Relaxed structures: WMoSTe2Se

Biaxial strain was applied to WMoSTe2Se in the (010) plane. Positive strain is tensile. Indices refer to the conventional cell of the ordered crystal (Pmn21). The atoms and the rest of the lattice relaxed, so that the only stress is the imposed one.

WMoSTe2Se (Pmn21), +1.2% biaxial strain in the (010) plane, relaxed in PBE+D3(BJ) (GPAW):
{"group": "Pmn2_1", "cell": {"a": 3.388, "b": 13.228, "c": 5.817}, "sites": [["Mo", "2a", 0, 0.9994, 0.3663], ["S", "2a", 0, 0.1089, 0.6981], ["Se", "2a", 0, 0.3777, 0.3016], ["Te", "2a", 0, 0.644, 0.2978], ["Te", "2a", 0, 0.8562, 0.7022], ["W", "2a", 0, 0.5003, 0.6339]]}

WMoSTe2Se (Pmn21), +2.4% biaxial strain in the (010) plane, relaxed in PBE+D3(BJ) (GPAW):
{"group": "Pmn2_1", "cell": {"a": 3.428, "b": 13.16, "c": 5.886}, "sites": [["Mo", "2a", 0, 0.9994, 0.3667], ["S", "2a", 0, 0.1085, 0.6985], ["Se", "2a", 0, 0.3783, 0.3011], ["Te", "2a", 0, 0.6436, 0.2974], ["Te", "2a", 0, 0.8565, 0.7028], ["W", "2a", 0, 0.5003, 0.6335]]}

WMoSTe2Se (Pmn21), +3.6% biaxial strain in the (010) plane, relaxed in PBE+D3(BJ) (GPAW):
{"group": "Pmn2_1", "cell": {"a": 3.468, "b": 13.092, "c": 5.955}, "sites": [["Mo", "2a", 0, 0.9994, 0.3676], ["S", "2a", 0, 0.108, 0.6992], ["Se", "2a", 0, 0.3789, 0.3002], ["Te", "2a", 0, 0.6432, 0.2967], ["Te", "2a", 0, 0.8567, 0.7038], ["W", "2a", 0, 0.5002, 0.6326]]}

WMoSTe2Se (Pmn21), +3.6% biaxial strain in the (010) plane, other dimensions held, relaxed in PBE+D3(BJ) (GPAW):
{"group": "Pmn2_1", "cell": {"a": 3.468, "b": 13.297, "c": 5.955}, "sites": [["Mo", "2a", 0, 0.9995, 0.3684], ["S", "2a", 0, 0.1063, 0.7002], ["Se", "2a", 0, 0.3805, 0.2993], ["Te", "2a", 0, 0.6412, 0.2962], ["Te", "2a", 0, 0.8584, 0.7041], ["W", "2a", 0, 0.5002, 0.6319]]}
